Relaxed structures: IrGe4

In IrGe4, one Ir atom in 6 was replaced by Sn or Sb. All runs used one cell of 30 atoms, in which the atoms and the lattice relaxed.

Sn substituting for Ir in IrGe4 (P3121), 1 in 6, relaxed in r2SCAN:
{"group": "C2", "cell": {"a": 10.871, "b": 6.321, "c": 15.847, "beta": 90.65}, "sites": [["Ge", "4c", 0.0016, 0.3752, 0.7403], ["Ge", "4c", 0.0017, 0.9209, 0.7443], ["Ge", "4c", 0.0382, 0.036, 0.419], ["Ge", "4c", 0.0533, 0.0787, 0.907], ["Ge", "4c", 0.1095, 0.6266, 0.3614], ["Ge", "4c", 0.1145, 0.6284, 0.8388], ["Ge", "4c", 0.1312, 0.3454, 0.5223], ["Ge", "4c", 0.1458, 0.318, 0.0236], ["Ge", "4c", 0.1907, 0.8082, 0.5821], ["Ge", "4c", 0.2004, 0.823, 0.0966], ["Ge", "4c", 0.241, 0.0212, 0.3125], ["Ge", "4c", 0.2444, 0.0235, 0.8022], ["Ir", "2b", 0, 0.679, 0.5], ["Ir", "4c", 0.1525, 0.1619, 0.1705], ["Ir", "4c", 0.1605, 0.1551, 0.6623], ["Sn", "2a", 0, 0.6766, 0]]}

Sn substituting for Ir in IrGe4 (P3121), 1 in 6, relaxed in PBEsol:
{"group": "C2", "cell": {"a": 10.818, "b": 6.283, "c": 15.809, "beta": 90.55}, "sites": [["Ge", "4c", 0.0007, 0.3722, 0.2399], ["Ge", "4c", 0.0016, 0.9133, 0.2448], ["Ge", "4c", 0.042, 0.0408, 0.919], ["Ge", "4c", 0.0538, 0.0837, 0.4077], ["Ge", "4c", 0.1102, 0.6253, 0.8621], ["Ge", "4c", 0.1143, 0.6221, 0.341], ["Ge", "4c", 0.1325, 0.3496, 0.0234], ["Ge", "4c", 0.1504, 0.3234, 0.5258], ["Ge", "4c", 0.1892, 0.8101, 0.0818], ["Ge", "4c", 0.1995, 0.8206, 0.5978], ["Ge", "4c", 0.2426, 0.022, 0.8121], ["Ge", "4c", 0.2456, 0.021, 0.3003], ["Ir", "2a", 0, 0.6816, 0], ["Ir", "4c", 0.1527, 0.1609, 0.6712], ["Ir", "4c", 0.1594, 0.1548, 0.1621], ["Sn", "2b", 0, 0.6787, 0.5]]}

Sb substituting for Ir in IrGe4 (P3121), 1 in 6, relaxed in r2SCAN:
{"group": "C2", "cell": {"a": 10.906, "b": 6.315, "c": 15.859, "beta": 90.86}, "sites": [["Ge", "4c", 0.0019, 0.9194, 0.2442], ["Ge", "4c", 0.0032, 0.3742, 0.2389], ["Ge", "4c", 0.0375, 0.0337, 0.919], ["Ge", "4c", 0.0577, 0.093, 0.4038], ["Ge", "4c", 0.1098, 0.6253, 0.862], ["Ge", "4c", 0.1157, 0.625, 0.3382], ["Ge", "4c", 0.1316, 0.3431, 0.022], ["Ge", "4c", 0.149, 0.3142, 0.5234], ["Ge", "4c", 0.1907, 0.8063, 0.0819], ["Ge", "4c", 0.2004, 0.8268, 0.5974], ["Ge", "4c", 0.2413, 0.0207, 0.8122], ["Ge", "4c", 0.2459, 0.0254, 0.3022], ["Ir", "2a", 0, 0.6765, 0], ["Ir", "4c", 0.151, 0.1638, 0.6709], ["Ir", "4c", 0.1615, 0.1533, 0.1619], ["Sb", "2b", 0, 0.6752, 0.5]]}

Sb substituting for Ir in IrGe4 (P3121), 1 in 6, relaxed in PBEsol:
{"group": "C2", "cell": {"a": 10.847, "b": 6.27, "c": 15.846, "beta": 90.81}, "sites": [["Ge", "4c", 0.0023, 0.9126, 0.7444], ["Ge", "4c", 0.0026, 0.3723, 0.7386], ["Ge", "4c", 0.0413, 0.0391, 0.419], ["Ge", "4c", 0.0577, 0.0936, 0.9049], ["Ge", "4c", 0.1102, 0.6247, 0.3628], ["Ge", "4c", 0.1158, 0.6201, 0.8408], ["Ge", "4c", 0.1329, 0.3479, 0.5231], ["Ge", "4c", 0.1528, 0.3187, 0.0259], ["Ge", "4c", 0.1894, 0.8086, 0.5815], ["Ge", "4c", 0.2, 0.8235, 0.0987], ["Ge", "4c", 0.2427, 0.0222, 0.3118], ["Ge", "4c", 0.2474, 0.022, 0.7997], ["Ir", "2b", 0, 0.6796, 0.5], ["Ir", "4c", 0.1508, 0.1623, 0.172], ["Ir", "4c", 0.1605, 0.1536, 0.6615], ["Sb", "2a", 0, 0.6781, 0]]}
